Mn2FePdNi4 (P-4m2)

Mn2FePdNi4 was modelled from MnFeNi2 (I-4m2; itself made from Ni3Fe by substitution) by making a 1 + 1 superlattice of Fe and Pd (001) planes.

VASP relaxed the cell in PBEsol, with PBE PAW potentials (Mn_pv, Fe, Ni, Pd), a 500 eV cutoff, Gaussian smearing of 0.1 eV. A copy was also relaxed with the machine-learned potential MACE-MPA-0.

Computing times, on virtual CPUs of a shared server
Method | k-points | One run
PBEsol (VASP) | 11×11×6 | 2.4 min on 6 CPUs
MACE-MPA-0 | n/a | under 1 s on 1 CPU
One run is the wall time to compute the 8-atom cell from scratch, at fixed geometry with those k-points, plus any analysis of its bands, orbitals and charges, which differs between methods.

The density of states is a broadened average over interpolated bands, and can be 20% or more from the value at the Fermi level itself. The formation energy's elemental references include antiferromagnetic fcc Mn. The spins were started parallel, and another order may lie lower.

data_Mn2FePdNi4
_symmetry_space_group_name_H-M 'P-4m2'
_symmetry_Int_Tables_number 115
_cell_length_a 3.569
_cell_length_b 3.569
_cell_length_c 7.313
_cell_angle_alpha 90
_cell_angle_beta 90
_cell_angle_gamma 90
loop_
_atom_site_label
_atom_site_fract_x
_atom_site_fract_y
_atom_site_fract_z
Mn1 0.5 0 0.2486
Pd1 0 0 0
Fe1 0.5 0.5 0.5
Ni1 0.5 0.5 0
Ni2 0 0 0.5
Ni3 0 0.5 0.2615

At 0 K, MACE-MPA-0 finds no imaginary vibration in a supercell of 32 atoms.

Property | PBEsol | MACE-MPA-0
Formation energy (eV/atom) | 0.009 | −0.053
Spin moment per atom (μB) | 1.48 | n/a
Volume per atom (Å³) | 11.64 | 12.28
Bulk modulus (GPa) | n/a | 150
Density of states within 0.4 eV of E_F (states/eV per atom) | 1.16 | n/a

It has no band gap in PBEsol, and the states at the Fermi level are mainly Ni d and Mn d.